Relaxed structures: WMo2Se2Te4

In WMo2Se2Te4, one Te atom in 16 (site 2 of 2) was replaced by P, As or Bi. All runs used one cell of 36 atoms, in which the atoms and the lattice relaxed.

WMo2Se2Te4 (P-6m2), relaxed in rVV10:
{"group": "P-6m2", "cell": {"a": 3.507, "c": 21.488}, "sites": [["Mo", "2h", "1/3", "2/3", 0.3179], ["Se", "2h", "1/3", "2/3", 0.0765], ["Te", "2g", 0, 0, 0.2314], ["Te", "2g", 0, 0, 0.4045], ["W", "1a", 0, 0, 0]]}

P substituting for Te (site 2 of 2) in WMo2Se2Te4 (P-6m2), 1 in 16, spin-polarized, relaxed in r2SCAN+rVV10:
{"group": "P3m1", "cell": {"a": 6.884, "c": 21.412}, "sites": [["Mo", "1c", "2/3", "1/3", 0.3203], ["Mo", "1c", "2/3", "1/3", 0.6817], ["Mo", "3d", 0.1605, 0.321, 0.3202], ["Mo", "3d", 0.1662, 0.3325, 0.6815], ["P", "1a", 0, 0, 0.3853], ["Se", "1c", "2/3", "1/3", 0.076], ["Se", "1c", "2/3", "1/3", 0.9248], ["Se", "3d", 0.1666, 0.3332, 0.9248], ["Se", "3d", 0.1668, 0.3335, 0.0759], ["Te", "1a", 0, 0, 0.23], ["Te", "1a", 0, 0, 0.5953], ["Te", "1a", 0, 0, 0.7673], ["Te", "3d", 0.0003, 0.5002, 0.7671], ["Te", "3d", 0.0011, 0.5005, 0.4054], ["Te", "3d", 0.5001, 0.0001, 0.5962], ["Te", "3d", 0.5003, 0.0005, 0.2349], ["W", "1a", 0, 0, 0.0004], ["W", "3d", 0.5, 0.0001, 0.0003]]}

P substituting for Te (site 2 of 2) in WMo2Se2Te4 (P-6m2), 1 in 16, spin-polarized, relaxed in rVV10:
{"group": "P3m1", "cell": {"a": 6.998, "c": 21.344}, "sites": [["Mo", "1c", "2/3", "1/3", 0.3218], ["Mo", "1c", "2/3", "1/3", 0.6803], ["Mo", "3d", 0.1601, 0.3202, 0.322], ["Mo", "3d", 0.1661, 0.3322, 0.6798], ["P", "1a", 0, 0, 0.3877], ["Se", "1c", "2/3", "1/3", 0.0776], ["Se", "1c", "2/3", "1/3", 0.9232], ["Se", "3d", 0.1666, 0.3332, 0.9232], ["Se", "3d", 0.1668, 0.3337, 0.0775], ["Te", "1a", 0, 0, 0.2296], ["Te", "1a", 0, 0, 0.5916], ["Te", "1a", 0, 0, 0.7673], ["Te", "3d", 0.0005, 0.5002, 0.7672], ["Te", "3d", 0.0017, 0.5009, 0.4086], ["Te", "3d", 0.5002, 0.0003, 0.5931], ["Te", "3d", 0.5002, 0.0005, 0.235], ["W", "1a", 0, 0, 0.0004], ["W", "3d", 0.5001, 0.0002, 0.0003]]}

As substituting for Te (site 2 of 2) in WMo2Se2Te4 (P-6m2), 1 in 16, spin-polarized, relaxed in r2SCAN+rVV10:
{"group": "P3m1", "cell": {"a": 6.877, "c": 21.508}, "sites": [["As", "1a", 0, 0, 0.3975], ["Mo", "1c", "2/3", "1/3", 0.3187], ["Mo", "1c", "2/3", "1/3", 0.6824], ["Mo", "3d", 0.158, 0.316, 0.3184], ["Mo", "3d", 0.1664, 0.3327, 0.6823], ["Se", "1c", "2/3", "1/3", 0.0753], ["Se", "1c", "2/3", "1/3", 0.9246], ["Se", "3d", 0.1666, 0.3333, 0.9247], ["Se", "3d", 0.1668, 0.3336, 0.0752], ["Te", "1a", 0, 0, 0.2283], ["Te", "1a", 0, 0, 0.5967], ["Te", "1a", 0, 0, 0.7677], ["Te", "3d", 0.0002, 0.5001, 0.7676], ["Te", "3d", 0.0004, 0.5002, 0.2343], ["Te", "3d", 0.0021, 0.501, 0.4032], ["Te", "3d", 0.5, 0.0001, 0.5972], ["W", "1a", 0, 0, 0], ["W", "3d", 0.5001, 0.0001, 0]]}

As substituting for Te (site 2 of 2) in WMo2Se2Te4 (P-6m2), 1 in 16, spin-polarized, relaxed in rVV10:
{"group": "P3m1", "cell": {"a": 6.984, "c": 21.464}, "sites": [["As", "1a", 0, 0, 0.4002], ["Mo", "1c", "2/3", "1/3", 0.3199], ["Mo", "1c", "2/3", "1/3", 0.6811], ["Mo", "3d", 0.1591, 0.3183, 0.3199], ["Mo", "3d", 0.1662, 0.3324, 0.6809], ["Se", "1c", "2/3", "1/3", 0.0769], ["Se", "1c", "2/3", "1/3", 0.9231], ["Se", "3d", 0.1666, 0.3333, 0.9232], ["Se", "3d", 0.1668, 0.3337, 0.0768], ["Te", "1a", 0, 0, 0.2286], ["Te", "1a", 0, 0, 0.5933], ["Te", "1a", 0, 0, 0.768], ["Te", "3d", 0.0002, 0.5001, 0.7678], ["Te", "3d", 0.0004, 0.5002, 0.2338], ["Te", "3d", 0.0018, 0.5009, 0.4064], ["Te", "3d", 0.5, 0.0001, 0.5942], ["W", "1a", 0, 0, 0], ["W", "3d", 0.5001, 0.0001, 0]]}

Bi substituting for Te (site 2 of 2) in WMo2Se2Te4 (P-6m2), 1 in 16, spin-polarized, relaxed in r2SCAN+rVV10:
{"group": "P3m1", "cell": {"a": 6.889, "c": 21.637}, "sites": [["Bi", "1a", 0, 0, 0.4123], ["Mo", "1c", "2/3", "1/3", 0.3158], ["Mo", "1c", "2/3", "1/3", 0.6841], ["Mo", "3d", 0.1625, 0.325, 0.315], ["Mo", "3d", 0.1669, 0.3338, 0.6842], ["Se", "1c", "2/3", "1/3", 0.0744], ["Se", "1c", "2/3", "1/3", 0.9249], ["Se", "3d", 0.1667, 0.3333, 0.9248], ["Se", "3d", 0.1667, 0.3334, 0.0743], ["Te", "1a", 0, 0, 0.229], ["Te", "1a", 0, 0, 0.6], ["Te", "1a", 0, 0, 0.7687], ["Te", "3d", 0, 0.5, 0.5994], ["Te", "3d", 0.001, 0.5005, 0.2313], ["Te", "3d", 0.5001, 0.0001, 0.7688], ["Te", "3d", 0.5002, 0.0003, 0.3997], ["W", "1a", 0, 0, 0.9996], ["W", "3d", 0.5, 0, 0.9996]]}

Bi substituting for Te (site 2 of 2) in WMo2Se2Te4 (P-6m2), 1 in 16, spin-polarized, relaxed in rVV10:
{"group": "P3m1", "cell": {"a": 7.001, "c": 21.588}, "sites": [["Bi", "1a", 0, 0, 0.4158], ["Mo", "1c", "2/3", "1/3", 0.3171], ["Mo", "1c", "2/3", "1/3", 0.6828], ["Mo", "3d", 0.1624, 0.3249, 0.3162], ["Mo", "3d", 0.167, 0.334, 0.6829], ["Se", "1c", "2/3", "1/3", 0.0758], ["Se", "1c", "2/3", "1/3", 0.9233], ["Se", "3d", 0.1666, 0.3333, 0.9232], ["Se", "3d", 0.1667, 0.3335, 0.0758], ["Te", "1a", 0, 0, 0.2286], ["Te", "1a", 0, 0, 0.5973], ["Te", "1a", 0, 0, 0.7691], ["Te", "3d", 0, 0.5, 0.5964], ["Te", "3d", 0.0009, 0.5005, 0.231], ["Te", "3d", 0.5001, 0.0002, 0.7692], ["Te", "3d", 0.5002, 0.0003, 0.4027], ["W", "1a", 0, 0, 0.9995], ["W", "3d", 0.5, 0, 0.9995]]}
